Relaxed structures: NbB2

In NbB2, one Nb atom in 8 was replaced by Ni, Y or Re. All runs used one cell of 24 atoms, in which the atoms and the lattice relaxed.

Ni substituting for Nb in NbB2 (P6/mmm), 1 in 8, relaxed in r2SCAN:
24
Lattice="6.168 0.0267 0 -3.0609 5.3565 0 0 0 6.6629" pbc="T T T"
B 4.63 0.865 1.638
B 3.082 3.583 1.638
B -1.568 4.444 1.639
B 1.56 4.463 1.638
B 1.526 0.866 1.67
B -0.015 1.758 1.672
B 3.078 1.771 1.672
B -0.008 3.554 1.672
Nb 1.518 2.633 3.328
Nb 4.63 2.661 3.328
Nb -0.011 5.342 3.328
Nb 3.072 5.324 3.328
B 1.526 0.866 4.986
B 4.63 0.865 5.018
B -0.015 1.758 4.985
B 3.078 1.771 4.985
B -0.008 3.554 4.985
B 3.082 3.583 5.019
B -1.568 4.444 5.018
B 1.56 4.463 5.019
Ni 0.326 0.589 6.66
Nb 4.613 2.692 6.66
Nb 1.588 2.753 6.66
Nb 0.018 5.344 6.66

Ni substituting for Nb in NbB2 (P6/mmm), 1 in 8, relaxed in PBEsol:
24
Lattice="6.1551 0.0271 0 -3.0541 5.3456 0 0 0 6.5844" pbc="T T T"
B 4.623 0.865 1.618
B 3.073 1.769 1.65
B -0.007 3.549 1.65
B 3.076 3.576 1.619
B -1.565 4.438 1.618
B 1.556 4.454 1.619
B 1.524 0.868 1.652
B -0.013 1.757 1.653
Nb 1.518 2.632 3.289
Nb 4.621 2.66 3.289
Nb -0.009 5.335 3.289
Nb 3.068 5.316 3.289
B 1.524 0.868 4.927
B -0.013 1.757 4.925
B 3.073 1.769 4.929
B -0.007 3.549 4.928
B 4.623 0.865 4.961
B 3.076 3.576 4.96
B -1.565 4.438 4.961
B 1.556 4.454 4.96
Ni 0.31 0.556 6.581
Nb 1.579 2.739 6.581
Nb 4.604 2.685 6.581
Nb 0.019 5.332 6.581

Y substituting for Nb in NbB2 (P6/mmm), 1 in 8, relaxed in r2SCAN:
{"group": "P6/mmm", "cell": {"a": 6.236, "c": 6.774}, "sites": [["B", "4h", "1/3", "2/3", 0.2524], ["B", "12o", 0.1682, 0.3364, 0.2558], ["Nb", "1b", 0, 0, 0.5], ["Nb", "3f", 0, 0.5, 0], ["Nb", "3g", 0, 0.5, 0.5], ["Y", "1a", 0, 0, 0]]}

Y substituting for Nb in NbB2 (P6/mmm), 1 in 8, relaxed in PBEsol:
{"group": "P6/mmm", "cell": {"a": 6.223, "c": 6.689}, "sites": [["B", "4h", "1/3", "2/3", 0.252], ["B", "12o", 0.1681, 0.3363, 0.2555], ["Nb", "1b", 0, 0, 0.5], ["Nb", "3f", 0, 0.5, 0], ["Nb", "3g", 0, 0.5, 0.5], ["Y", "1a", 0, 0, 0]]}

Re substituting for Nb in NbB2 (P6/mmm), 1 in 8, relaxed in r2SCAN:
{"group": "P6/mmm", "cell": {"a": 6.173, "c": 6.65}, "sites": [["B", "4h", "1/3", "2/3", 0.249], ["B", "12o", 0.166, 0.3321, 0.2492], ["Nb", "1b", 0, 0, 0.5], ["Nb", "3f", 0, 0.5, 0], ["Nb", "3g", 0, 0.5, 0.5], ["Re", "1a", 0, 0, 0]]}

Re substituting for Nb in NbB2 (P6/mmm), 1 in 8, relaxed in PBEsol:
{"group": "P6/mmm", "cell": {"a": 6.165, "c": 6.575}, "sites": [["B", "4h", "1/3", "2/3", 0.2488], ["B", "12o", 0.1661, 0.3323, 0.2495], ["Nb", "1b", 0, 0, 0.5], ["Nb", "3f", 0, 0.5, 0], ["Nb", "3g", 0, 0.5, 0.5], ["Re", "1a", 0, 0, 0]]}
